Relaxed structures: AgCrTe2

Films of AgCrTe2 with (11-20) faces were cut to different thicknesses. Each has the bulk's composition, and bare surfaces. Indices refer to the conventional cell of the ordered crystal (R-3m). The in-plane lattice was held at the bulk's, and all atoms relaxed.

AgCrTe2 (R-3m), spin-polarized, relaxed in r2SCAN+rVV10:
{"group": "R-3m", "cell": {"a": 3.994, "c": 24.494}, "sites": [["Ag", "3a", 0, 0, 0], ["Cr", "3b", 0, 0, 0.5], ["Te", "6c", 0, 0, 0.1074]]}

The (11-20) surface of AgCrTe2 (R-3m), 3.9 Å film, spin-polarized, relaxed in r2SCAN:
8
Lattice="8.4982 -0.0335 0 -1.891 6.7313 0 0 0 14.9693" pbc="T T F"
Te 5.332 2.116 6.325
Te 1.275 4.582 6.325
Ag -0.945 3.366 7.194
Cr 4.249 -0.017 7.469
Cr 3.304 3.349 7.501
Ag 0 0 7.776
Te 2.221 1.216 8.644
Te 4.386 5.481 8.644

The (11-20) surface of AgCrTe2 (R-3m), 3.9 Å film, spin-polarized, relaxed in PBEsol:
8
Lattice="8.408 0 0 -1.845 6.5677 0 0 0 14.9693" pbc="T T F"
Te 5.301 2.063 6.364
Te 1.262 4.505 6.364
Ag -0.923 3.284 7.216
Cr 4.204 0 7.505
Cr 3.282 3.284 7.464
Ag 0 0 7.753
Te 2.184 1.221 8.605
Te 4.379 5.347 8.605

The (11-20) surface of AgCrTe2 (R-3m), 3.9 Å film, spin-polarized, relaxed in r2SCAN+rVV10:
8
Lattice="8.4838 -0.0118 0 -1.8709 6.6598 0 0 0 14.9693" pbc="T T F"
Te 5.351 2.095 6.334
Te 1.262 4.553 6.334
Ag -0.935 3.33 7.24
Cr 4.242 -0.006 7.492
Cr 3.306 3.324 7.477
Ag 0 0 7.729
Te 2.197 1.223 8.636
Te 4.416 5.425 8.636

The (11-20) surface of AgCrTe2 (R-3m), 5.9 Å film, spin-polarized, relaxed in r2SCAN:
12
Lattice="8.4982 -0.0335 0 -1.891 6.7313 0 0 0 16.9387" pbc="T T F"
Te 5.057 2.518 6.463
Te 1.55 4.18 6.463
Cr 4.249 -0.017 6.739
Ag -0.945 3.366 7.045
Ag 0 0 8.469
Te 2.425 0.832 8.469
Cr 3.304 3.349 8.469
Te 4.182 5.866 8.469
Ag -0.945 3.366 9.893
Cr 4.249 -0.017 10.199
Te 5.057 2.518 10.475
Te 1.55 4.18 10.475

The (11-20) surface of AgCrTe2 (R-3m), 5.9 Å film, spin-polarized, relaxed in PBEsol:
12
Lattice="8.408 0 0 -1.845 6.5677 0 0 0 16.9387" pbc="T T F"
Te 5.007 2.486 6.513
Te 1.556 4.082 6.513
Cr 4.204 0 6.751
Ag -0.923 3.284 7.072
Ag 0 0 8.469
Te 2.416 0.807 8.469
Cr 3.282 3.284 8.469
Te 4.147 5.761 8.469
Ag -0.923 3.284 9.866
Cr 4.204 0 10.188
Te 5.007 2.486 10.426
Te 1.556 4.082 10.426

The (11-20) surface of AgCrTe2 (R-3m), 5.9 Å film, spin-polarized, relaxed in r2SCAN+rVV10:
12
Lattice="8.4838 -0.0118 0 -1.8709 6.6598 0 0 0 16.9387" pbc="T T F"
Te 5.056 2.521 6.466
Te 1.557 4.127 6.466
Cr 4.242 -0.006 6.733
Ag -0.935 3.33 7.062
Ag 0 0 8.469
Te 2.424 0.819 8.469
Cr 3.306 3.324 8.469
Te 4.189 5.829 8.469
Ag -0.935 3.33 9.876
Cr 4.242 -0.006 10.206
Te 5.056 2.521 10.472
Te 1.557 4.127 10.472

The (11-20) surface of AgCrTe2 (R-3m), 7.9 Å film, spin-polarized, relaxed in r2SCAN:
16
Lattice="8.4982 -0.0335 0 -1.891 6.7313 0 0 0 18.908" pbc="T T F"
Te 5.084 2.507 6.422
Te 1.523 4.191 6.422
Cr 4.249 -0.017 6.737
Ag -0.945 3.366 7.06
Cr 3.304 3.349 8.347
Te 2.501 0.743 8.562
Te 4.106 5.955 8.562
Ag 0 0 8.928
Ag -0.945 3.366 9.98
Te 5.052 2.589 10.346
Te 1.556 4.109 10.346
Cr 4.249 -0.017 10.561
Ag 0 0 11.848
Cr 3.304 3.349 12.171
Te 2.468 0.825 12.486
Te 4.139 5.872 12.486

The (11-20) surface of AgCrTe2 (R-3m), 7.9 Å film, spin-polarized, relaxed in PBEsol:
16
Lattice="8.408 0 0 -1.845 6.5677 0 0 0 18.908" pbc="T T F"
Te 5.048 2.473 6.507
Te 1.515 4.094 6.507
Cr 4.204 0 6.777
Ag -0.923 3.284 7.162
Cr 3.282 3.284 8.362
Te 2.491 0.729 8.586
Te 4.072 5.839 8.586
Ag 0 0 8.899
Ag -0.923 3.284 10.009
Te 4.994 2.555 10.322
Te 1.569 4.012 10.322
Cr 4.204 0 10.546
Ag 0 0 11.746
Cr 3.282 3.284 12.131
Te 2.437 0.81 12.401
Te 4.126 5.757 12.401

The (11-20) surface of AgCrTe2 (R-3m), 7.9 Å film, spin-polarized, relaxed in r2SCAN+rVV10:
16
Lattice="8.4838 -0.0118 0 -1.8709 6.6598 0 0 0 18.908" pbc="T T F"
Te 5.095 2.509 6.442
Te 1.518 4.139 6.442
Cr 4.242 -0.006 6.731
Ag -0.935 3.33 7.151
Cr 3.306 3.324 8.352
Te 2.5 0.735 8.561
Te 4.113 5.913 8.561
Ag 0 0 8.863
Ag -0.935 3.33 10.045
Te 5.048 2.583 10.347
Te 1.564 4.065 10.347
Cr 4.242 -0.006 10.556
Ag 0 0 11.757
Cr 3.306 3.324 12.177
Te 2.453 0.809 12.466
Te 4.16 5.839 12.466
